Computed properties of Ca3In2Ga (Cmmm)

This crystal was built from Ca3In2Sn (Cmmm) by replacing Sn by Ga.

r2SCAN: meta-GGA DFT (our DFT code), gave the structure
HSE06: hybrid DFT (our DFT code), relaxed for itself

Computing times, on virtual CPUs of a shared AMD EPYC server
Method | k-points | One run
r2SCAN (our DFT code) | 7×7×9 | 51 s on 1 CPU
r2SCAN+rVV10 (our DFT code) | 7×7×9 | 46 s on 1 CPU
HSE06 (our DFT code) | 6×6×7 | 80 s on 4 CPUs
One run is the wall time to compute the 6-atom cell from scratch, at fixed geometry with those k-points, plus any analysis of its bands, orbitals and charges, which differs between methods.

The plasma energy is the unscreened one, from the bands' slopes on the Fermi surface, which was sampled on a fine grid of its own, and not on the k-mesh. It is not the plasmon's energy, which is shifted by transitions between bands. Among metals that have been measured, Drude fits to optical data mostly come within 10% of such values for simple and noble metals. They are up to about 40% lower for transition metals and their compounds, and lower still for strongly correlated ones. The mean over directions is a root mean square. The product ρλ of resistivity and mean free path follows from the Fermi surface alone, which was sampled on a fine grid of its own, and not on the k-mesh. It assumes one mean free path λ for all electrons, and gives neither ρ nor λ by itself. The smaller it is, the less resistivity a thin film's or wire's surfaces add. As a guide to real films it is rough: among metals that have been measured, fits to resistivity against thickness match it for some, and are larger for most, at times tenfold. The mean over directions is a harmonic one. HSE06 tends to make a metal's bands too wide and its moments too large, so a GGA is often nearer to measurement.

data_Ca3In2Ga
_symmetry_space_group_name_H-M 'Cmmm'
_symmetry_Int_Tables_number 65
_cell_length_a 5.352
_cell_length_b 16.058
_cell_length_c 3.764
_cell_angle_alpha 90
_cell_angle_beta 90
_cell_angle_gamma 90
loop_
_atom_site_label
_atom_site_fract_x
_atom_site_fract_y
_atom_site_fract_z
Ca1 0 0 0
Ca2 0 0.3419 0
In1 0 0.1722 0.5
Ga1 0 0.5 0.5

Property | Method and value
Formation energy (eV/atom) | r2SCAN gives −0.535, HSE06 gives −0.465
Volume per atom (Å³) | r2SCAN gives 26.96, HSE06 gives 27.43
Drude plasma energy (mean over directions), in eV | r2SCAN gives 6.12
Resistivity times mean free path, ρλ (mean over directions), in 10⁻¹⁶ Ω m² | r2SCAN gives 12.6

It has no band gap in r2SCAN. It has none in HSE06 either. r2SCAN-L in the program VASP has no result, as it failed a test of convergence.

At 0 K, PBEsol in our DFT code finds an imaginary vibration in a supercell of 96 atoms, which may only come from too few k-points, though HSE06 finds no imaginary vibration at the zone centre.